Crystal record: NbWVC3 (Amm2)

This crystal was built from NbWMoC3 (Amm2; itself made from WC by substitution) by replacing Mo by V.

How was it computed?
Our DFT code relaxed the cell in r2SCAN, with our DFT code's soft PAW datasets, plane waves to 500 eV, Gaussian smearing of 0.1 eV. A copy was also relaxed with PBEsol (our DFT code).

Computing times, on virtual CPUs of a shared AMD EPYC server
Method | k-points | One run
r2SCAN (our DFT code) | 13×12×12 | 1.9 min on 1 CPU
PBEsol (our DFT code) | 13×12×12 | 92 s on 1 CPU
MS-B86bl (VASP) | 13×12×12 | not given
LAK (VASP) | 13×12×12 | not given
HSE06 (our DFT code) | 11×10×10 | 59 s on 6 CPUs
HISS (our DFT code) | 11×10×10 | 61 s on 6 CPUs
One run is the wall time to compute the 6-atom cell from scratch, at fixed geometry with those k-points, plus any analysis of its bands, orbitals and charges, which differs between methods.

The formation energy's elemental references include diamond-cubic C. The plasma energy is the unscreened one, from the bands' slopes on the Fermi surface, which was sampled on a fine grid of its own, and not on the k-mesh. It is not the plasmon's energy, which is shifted by transitions between bands. Among metals that have been measured, Drude fits to optical data mostly come within 10% of such values for simple and noble metals. They are up to about 40% lower for transition metals and their compounds, and lower still for strongly correlated ones. The mean over directions is a root mean square. Spin-orbit coupling can matter with W: in tests on metals with 5d elements, it lowered the plasma energy by 5% typically and 17% at most. The resistivity is only the part that phonons cause in a perfect, ordered crystal, by the Boltzmann equation with harmonic phonons and no thermal expansion. In tests, half of 74 compounds measured 1.1 to 2 times r2SCAN's value, or 1.2 to 2.1 times PBEsol's, in part from their defects. A quarter measured more, carbides often several times as much, and a few about a third less than was computed. Spin-orbit coupling is left out, and can matter with W: in tests with Ta, W, Re, Ir and Pt, leaving it out put the resistivity 4 to 36% low. With a mean free path under about 3 nm a real metal's resistivity begins to saturate. That is left out, and may be why PBEsol puts titanium's and vanadium's about 25% high. The mean over directions is the inverse of the mean conductivity, and is near a polycrystal's value.

What does the calculation predict?
Property | Method and value
Formation energy (eV/atom) | r2SCAN gives −0.178, PBEsol gives −0.161
Volume per atom (Å³) | r2SCAN gives 10.43, PBEsol gives 10.24
Resistivity from phonons at 300 K (mean over directions), in μΩ cm | PBEsol gives 57.4
Drude plasma energy (mean over directions), in eV | r2SCAN gives 3.89, PBEsol gives 4.21

It has no band gap in r2SCAN, and the states at the Fermi level are mainly V d and Nb d. It has none in HSE06 or HISS either.

What is known of its stability?
At 0 K, PBEsol finds no imaginary vibration in a supercell of 750 atoms.

Where are the atoms?
The crystal is orthorhombic (Amm2). Its primitive cell in extended XYZ format, in Å:
6
Lattice="-2.7977 0 0 0 2.9349 0 0 -1.4675 -7.621" pbc="T T T"
C -1.399 0 -6.813
C -1.399 1.467 -4.302
C -1.399 0 -1.582
Nb 0 1.467 -2.514
V 0 1.467 -7.575
W 0 0 -5.158